Relaxed structures from a DFT study of In on Ti's site in TiO2 (I41/amd)

They can include metastable forms and reference structures, such as a clean host or a free molecule. Learned potentials proposed many of the starting structures, and made any amorphous part.

A periodic cell (InO48Ti23, charge +3), relaxed in DD-RSH-CAM:
72
Lattice="0 0 9.58 -7.5551 7.5551 0 -9.4438 -1.8888 4.79" pbc="T T T"
Ti -3.872 2.852 1.197
Ti -7.683 6.399 1.236
O -9.432 6.734 1.578
O -5.728 2.819 1.66
O -7.5 6.588 3.132
O -11.314 6.658 3.103
O -7.623 2.806 3.161
O -3.878 2.834 3.255
Ti -9.491 3.007 3.546
Ti -5.63 -0.957 3.56
Ti -5.743 2.803 3.623
Ti -9.476 6.695 3.586
O -9.468 4.809 3.919
O -9.476 0.758 4.029
O -5.742 0.916 4.009
O -1.898 0.985 4.01
O -13.194 4.718 3.982
O -5.722 4.692 4.066
O -9.348 3.022 5.449
O -5.419 -0.972 5.488
O -9.458 6.651 5.517
O -5.819 2.773 5.601
O -13.341 2.868 5.568
O -8.081 -1.009 5.777
Ti -13.048 4.732 5.933
Ti -5.544 0.861 5.951
Ti -1.912 0.987 5.972
In -9.548 1.107 6.033
Ti -5.671 4.621 6.01
Ti -9.399 4.81 5.994
O -15.157 5.328 6.269
O -7.551 0.147 6.361
O -3.792 0.98 6.372
O -11.301 4.685 6.406
O -11.516 0.919 6.51
O -7.564 4.796 6.47
O -5.773 0.997 7.847
O -13.318 4.66 7.847
O -1.948 0.921 7.909
O -5.704 4.743 7.989
O -9.462 4.775 7.968
O -9.396 0.982 8.079
Ti -11.49 0.979 8.427
Ti -3.824 0.975 8.379
Ti -11.346 4.723 8.403
Ti -7.562 4.662 8.382
Ti -7.621 0.878 8.534
Ti -15.113 4.708 8.524
O -3.815 2.849 8.825
O -11.389 2.853 8.814
O -7.569 2.859 8.826
O -11.419 6.622 8.762
O -7.53 -0.978 8.873
O -7.594 6.788 9.008
O -3.854 0.955 10.303
O -11.344 4.745 10.329
O -7.569 0.926 10.386
O -11.379 0.966 10.378
O -15.095 4.691 10.375
O -7.533 4.695 10.41
Ti -11.362 6.643 10.717
Ti -7.482 -1.009 10.81
Ti -11.359 2.842 10.785
Ti -7.592 2.773 10.821
O -9.455 -0.937 11.144
O -5.643 -0.944 11.16
O -13.265 2.801 11.212
O -9.479 2.87 11.17
O -7.526 -1.016 12.687
O -11.354 2.834 12.746
Ti -9.456 -0.923 12.97
Ti -13.26 2.841 13.173

A periodic cell (InO48Ti23, charge +2, net moment 1 μB), relaxed in DD-RSH-CAM:
72
Lattice="0 0 9.58 -7.5551 7.5551 0 -9.4438 -1.8888 4.79" pbc="T T T"
Ti -3.824 2.846 1.218
Ti -7.765 6.378 1.204
O -9.488 6.721 1.591
O -5.712 2.836 1.654
O -7.497 6.615 3.097
O -11.344 6.657 3.148
O -7.61 2.806 3.162
O -3.851 2.849 3.219
Ti -9.468 3.04 3.533
Ti -5.674 -0.937 3.599
Ti -5.678 2.815 3.607
Ti -9.496 6.718 3.589
O -9.427 4.823 3.894
O -9.465 0.678 4.023
O -5.735 0.939 4.033
O -1.938 0.984 4.008
O -13.14 4.73 4.001
O -5.716 4.713 4.055
O -9.447 3.03 5.426
O -5.627 -0.951 5.546
O -9.462 6.646 5.511
O -5.691 2.832 5.594
O -13.276 2.868 5.575
O -8.224 -1.556 5.883
Ti -13.007 4.732 5.934
Ti -5.693 0.929 6.002
Ti -2.006 0.993 5.976
In -9.478 1.088 6.013
Ti -5.64 4.646 6.017
Ti -9.384 4.804 5.986
O -15.159 4.879 6.069
O -3.817 0.969 6.392
O -11.281 4.76 6.411
O -7.553 4.768 6.449
O -11.469 0.906 6.49
O -7.483 0.934 6.501
O -13.325 4.7 7.845
O -1.937 0.897 7.886
O -5.65 0.951 7.994
O -9.456 4.727 7.955
O -5.687 4.745 7.992
O -9.469 0.953 8.121
Ti -7.569 0.933 8.406
Ti -11.372 0.983 8.421
Ti -3.821 0.972 8.392
Ti -11.331 4.733 8.418
Ti -7.559 4.659 8.378
Ti -15.119 4.701 8.551
O -7.528 -0.952 8.821
O -7.552 2.842 8.811
O -11.389 2.868 8.814
O -3.769 2.856 8.828
O -11.375 6.609 8.802
O -7.676 6.697 8.932
O -3.843 0.958 10.336
O -11.351 4.745 10.343
O -7.552 0.934 10.384
O -11.391 0.97 10.378
O -15.097 4.714 10.365
O -7.584 4.66 10.377
Ti -11.413 6.651 10.743
Ti -7.516 -0.928 10.771
Ti -7.571 2.746 10.821
Ti -11.348 2.845 10.786
O -9.456 -0.926 11.11
O -5.67 -0.918 11.182
O -13.248 2.842 11.223
O -9.476 2.863 11.163
O -7.543 -1.054 12.692
O -11.34 2.838 12.744
Ti -9.478 -0.973 12.923
Ti -13.231 2.836 13.189

A periodic cell (InO48Ti23, charge +1), relaxed in DD-RSH-CAM:
72
Lattice="0 0 9.58 -7.5551 7.5551 0 -9.4438 -1.8888 4.79" pbc="T T T"
Ti -3.814 2.844 1.206
Ti -7.682 6.395 1.247
O -5.715 2.888 1.629
O -9.464 6.744 1.6
O -7.616 2.846 3.147
O -11.368 6.659 3.128
O -3.85 2.857 3.196
O -7.621 6.508 3.219
Ti -9.494 3.012 3.537
Ti -5.681 -0.926 3.595
Ti -5.684 2.872 3.6
Ti -9.493 6.696 3.588
O -9.53 4.799 3.907
O -9.467 0.747 3.998
O -5.739 0.957 4.014
O -1.949 0.985 4.01
O -13.192 4.724 4.003
O -5.681 4.741 4.016
O -9.42 3.02 5.438
O -5.607 -0.949 5.522
O -9.492 6.647 5.525
O -13.166 2.835 5.55
O -5.712 2.861 5.564
Ti -13.057 4.711 5.942
Ti -5.658 4.733 5.942
Ti -5.695 0.941 5.964
Ti -2 0.99 5.968
In -9.471 1.077 6.012
Ti -9.403 4.805 5.981
O -15.117 4.337 6.307
O -3.821 0.982 6.382
O -11.304 4.724 6.397
O -7.556 4.796 6.42
O -11.457 0.862 6.482
O -7.482 0.887 6.476
O -15.543 5.681 6.473
O -1.933 0.93 7.884
O -13.25 4.801 7.874
O -9.448 4.773 7.934
O -5.655 0.953 7.976
O -5.704 4.786 7.978
O -9.465 0.963 8.114
Ti -15.163 4.798 8.339
Ti -7.557 0.936 8.399
Ti -11.373 0.977 8.415
Ti -3.825 0.981 8.375
Ti -7.556 4.642 8.364
Ti -11.356 4.764 8.403
O -7.54 -0.909 8.837
O -11.383 2.875 8.802
O -7.539 2.855 8.766
O -3.809 2.854 8.802
O -11.34 6.629 8.797
O -7.607 6.849 9.041
O -3.848 0.966 10.325
O -15.114 4.747 10.277
O -7.684 4.663 10.322
O -11.341 4.755 10.339
O -11.402 0.976 10.364
O -7.549 0.964 10.372
Ti -11.38 6.659 10.749
Ti -7.502 -0.965 10.753
Ti -7.579 2.763 10.815
Ti -11.362 2.858 10.767
O -9.461 -0.93 11.105
O -5.668 -0.928 11.159
O -9.491 2.845 11.169
O -13.261 2.87 11.202
O -7.544 -1.008 12.687
O -11.361 2.827 12.728
Ti -9.466 -0.924 12.922
Ti -13.252 2.841 13.167

A periodic cell (InO48Ti23, net moment 1 μB), relaxed in DD-RSH-CAM:
72
Lattice="0 0 9.58 -7.5551 7.5551 0 -9.4438 -1.8888 4.79" pbc="T T T"
Ti -3.799 2.84 1.229
Ti -7.545 6.579 1.201
O -9.444 6.625 1.619
O -5.691 2.836 1.655
O -7.55 6.665 3.146
O -7.591 2.806 3.176
O -3.826 2.841 3.224
O -11.338 6.65 3.165
Ti -9.45 3.06 3.515
Ti -5.658 -0.939 3.605
Ti -5.657 2.821 3.62
Ti -9.447 6.706 3.569
O -9.443 0.946 3.728
O -9.435 4.832 3.943
O -5.691 0.937 4.042
O -1.919 0.982 4.039
O -13.216 4.722 4.021
O -5.706 4.722 4.023
O -9.425 -1.069 5.425
O -9.461 2.957 5.425
O -9.457 6.63 5.549
O -5.651 -0.952 5.566
O -13.243 2.841 5.566
O -5.643 2.833 5.574
In -9.443 0.944 5.967
Ti -5.643 0.935 6.02
Ti -1.89 0.959 6.001
Ti -13.219 4.721 5.991
Ti -5.661 4.715 5.989
Ti -9.45 4.753 5.99
O -3.75 0.949 6.443
O -15.104 4.705 6.422
O -11.336 4.746 6.421
O -7.552 4.714 6.409
O -7.44 0.942 6.499
O -11.445 0.953 6.499
O -9.446 4.662 7.935
O -5.616 0.931 8.013
O -1.851 0.967 7.964
O -13.22 4.719 7.96
O -5.658 4.676 7.954
O -9.443 0.942 8.115
Ti -7.562 0.913 8.426
Ti -11.329 0.979 8.426
Ti -3.787 0.959 8.409
Ti -7.55 4.63 8.359
Ti -15.104 4.706 8.386
Ti -11.338 4.741 8.386
O -7.557 6.501 8.732
O -7.514 -0.962 8.83
O -7.518 2.797 8.83
O -3.743 2.842 8.833
O -11.363 2.852 8.829
O -11.283 6.612 8.813
O -7.543 4.703 10.339
O -7.562 0.929 10.395
O -3.806 0.945 10.364
O -11.329 0.962 10.394
O -15.088 4.703 10.354
O -11.36 4.742 10.353
Ti -7.535 -0.962 10.776
Ti -7.551 2.819 10.791
Ti -11.348 2.851 10.777
Ti -11.334 6.618 10.78
O -9.433 -1.034 11.154
O -5.665 -0.95 11.216
O -13.22 2.846 11.217
O -9.452 2.93 11.155
O -7.559 -0.949 12.75
O -11.327 2.834 12.749
Ti -9.436 -1.169 13.094
Ti -13.228 2.83 13.185

A periodic cell (InO48Ti23, charge -1), relaxed in DD-RSH-CAM:
72
Lattice="0 0 9.58 -7.5551 7.5551 0 -9.4438 -1.8888 4.79" pbc="T T T"
Ti -3.796 2.838 1.225
Ti -7.55 6.592 1.17
O -5.679 2.836 1.639
O -9.448 6.604 1.615
O -7.548 6.647 3.147
O -3.833 2.834 3.225
O -7.566 2.858 3.153
O -11.339 6.631 3.162
Ti -9.446 2.832 3.539
Ti -5.663 -0.941 3.597
Ti -5.672 2.828 3.611
Ti -9.439 6.612 3.575
O -9.442 0.944 3.835
O -5.699 0.938 4.037
O -1.917 0.957 4.031
O -13.218 4.721 4.021
O -5.688 4.728 4.024
O -9.442 4.778 3.96
O -9.439 -1.067 5.462
O -9.455 2.955 5.463
O -9.446 6.625 5.545
O -5.654 -0.951 5.561
O -13.24 2.84 5.562
O -5.661 2.837 5.57
In -9.444 0.944 5.987
Ti -5.648 0.94 6.018
Ti -1.891 0.944 5.989
Ti -13.221 4.722 5.988
Ti -9.447 4.74 5.958
Ti -5.667 4.721 5.987
O -3.764 0.947 6.429
O -15.103 4.708 6.414
O -11.339 4.744 6.414
O -7.552 4.736 6.404
O -7.434 0.941 6.513
O -11.454 0.951 6.513
O -1.876 0.914 7.942
O -9.449 4.678 7.937
O -5.608 0.938 8.014
O -13.22 4.718 7.954
O -5.659 4.691 7.951
O -9.441 0.942 8.141
Ti -11.341 0.943 8.435
Ti -7.556 0.943 8.436
Ti -3.776 0.947 8.401
Ti -15.113 4.719 8.379
Ti -11.329 4.724 8.379
Ti -7.56 4.716 8.364
O -7.549 6.554 8.749
O -7.516 -0.959 8.824
O -11.362 2.846 8.824
O -7.522 2.821 8.822
O -3.736 2.839 8.829
O -11.301 6.603 8.814
O -7.558 4.709 10.335
O -7.536 0.936 10.395
O -3.792 0.941 10.361
O -11.358 0.953 10.394
O -15.103 4.714 10.35
O -11.347 4.731 10.35
Ti -7.54 -0.957 10.778
Ti -11.346 2.847 10.777
Ti -7.552 2.836 10.778
Ti -11.33 6.612 10.778
O -9.435 -0.965 11.161
O -5.658 -0.95 11.205
O -13.23 2.846 11.205
O -9.452 2.858 11.161
O -7.54 -0.983 12.731
O -11.346 2.863 12.731
Ti -9.443 -0.955 13.118
Ti -13.225 2.829 13.176

A periodic cell (InO48Ti23, charge +3, net moment 2 μB), relaxed in DD-RSH-CAM:
72
Lattice="0 0 9.58 -7.5551 7.5551 0 -9.4438 -1.8888 4.79" pbc="T T T"
Ti -3.851 2.85 1.184
Ti -7.762 6.365 1.193
O -5.724 2.841 1.646
O -9.483 6.707 1.584
O -7.499 6.611 3.088
O -11.337 6.679 3.148
O -7.632 2.799 3.161
O -3.917 2.849 3.234
Ti -9.503 3.043 3.547
Ti -5.661 -0.949 3.59
Ti -5.789 2.828 3.614
Ti -9.482 6.72 3.577
O -9.441 4.823 3.893
O -5.755 0.939 4.04
O -1.882 1.011 3.99
O -13.139 4.729 3.993
O -5.743 4.713 4.049
O -9.462 0.659 4.062
O -9.45 3.028 5.436
O -5.626 -0.951 5.542
O -9.45 6.66 5.494
O -5.713 2.832 5.59
O -13.283 2.868 5.573
O -8.231 -1.554 5.874
Ti -13.01 4.731 5.936
Ti -5.666 0.922 5.964
Ti -1.978 1.001 5.958
In -9.477 1.097 6.043
Ti -5.642 4.651 6.014
Ti -9.387 4.817 5.978
O -15.163 4.883 6.058
O -3.802 0.957 6.383
O -11.283 4.771 6.406
O -7.557 4.782 6.443
O -11.472 0.925 6.538
O -7.48 0.925 6.55
O -13.327 4.698 7.843
O -1.913 0.892 7.883
O -9.458 4.728 7.947
O -5.585 0.955 8.009
O -5.693 4.723 7.991
O -9.473 0.966 8.248
Ti -7.335 0.93 8.427
Ti -11.605 0.997 8.44
Ti -3.719 0.959 8.399
Ti -11.327 4.74 8.41
Ti -7.569 4.674 8.366
Ti -15.123 4.7 8.541
O -7.552 -0.938 8.805
O -7.592 2.815 8.797
O -11.36 2.852 8.798
O -3.75 2.854 8.836
O -11.353 6.61 8.798
O -7.671 6.68 8.916
O -3.814 0.958 10.333
O -11.353 4.737 10.332
O -7.486 0.929 10.394
O -11.46 0.975 10.389
O -7.588 4.646 10.359
O -15.096 4.72 10.352
Ti -11.408 6.642 10.744
Ti -7.517 -0.931 10.768
Ti -7.594 2.74 10.797
Ti -11.348 2.844 10.787
O -9.445 -0.895 11.112
O -5.662 -0.93 11.179
O -9.484 2.842 11.165
O -13.256 2.856 11.221
O -7.537 -1.063 12.688
O -11.345 2.836 12.744
Ti -9.441 -0.976 12.934
Ti -13.245 2.846 13.183

A periodic cell (InO48Ti23, charge +3, net moment 2 μB), relaxed in HSE06:
72
Lattice="0 0 9.58 -7.5551 7.5551 0 -9.4438 -1.8888 4.79" pbc="T T T"
Ti -3.851 2.849 1.186
Ti -7.763 6.389 1.183
O -5.724 2.849 1.641
O -9.485 6.74 1.571
O -7.497 6.621 3.087
O -7.634 2.78 3.175
O -3.911 2.843 3.247
O -11.33 6.683 3.157
Ti -5.658 -0.949 3.588
Ti -5.791 2.825 3.615
Ti -9.503 3.028 3.559
Ti -9.474 6.724 3.577
O -9.436 4.812 3.879
O -5.759 0.936 4.031
O -1.85 1.01 3.981
O -13.135 4.727 3.981
O -5.746 4.707 4.039
O -9.462 0.656 4.062
O -5.62 -0.95 5.549
O -9.448 3.014 5.455
O -9.446 6.655 5.502
O -5.718 2.828 5.601
O -13.303 2.866 5.582
O -8.233 -1.522 5.861
Ti -13.007 4.728 5.934
Ti -5.671 0.917 5.965
Ti -1.976 0.997 5.964
Ti -5.642 4.647 6.016
Ti -9.381 4.809 5.981
O -15.16 4.912 6.031
In -9.478 1.071 6.051
O -3.803 0.956 6.377
O -11.283 4.767 6.397
O -7.556 4.795 6.44
O -11.47 0.91 6.525
O -7.484 0.927 6.538
O -13.33 4.698 7.848
O -1.914 0.882 7.894
O -5.592 0.96 8.019
O -9.463 4.735 7.956
O -5.694 4.728 8.004
O -9.472 0.968 8.255
Ti -7.349 0.934 8.428
Ti -11.593 0.999 8.44
Ti -3.719 0.961 8.399
Ti -11.334 4.743 8.41
Ti -7.57 4.685 8.372
Ti -15.127 4.697 8.542
O -7.565 -0.937 8.791
O -7.611 2.822 8.788
O -11.351 2.853 8.787
O -3.746 2.854 8.826
O -11.36 6.61 8.785
O -7.671 6.672 8.896
O -3.822 0.959 10.34
O -11.355 4.737 10.343
O -7.488 0.933 10.408
O -11.46 0.974 10.401
O -15.1 4.717 10.361
O -7.586 4.654 10.376
Ti -11.406 6.643 10.743
Ti -7.519 -0.932 10.765
Ti -7.596 2.744 10.801
Ti -11.344 2.843 10.791
O -9.444 -0.889 11.101
O -5.66 -0.93 11.168
O -9.485 2.83 11.161
O -13.256 2.863 11.214
O -7.528 -1.076 12.692
O -11.345 2.816 12.755
Ti -9.434 -0.979 12.935
Ti -13.246 2.845 13.184
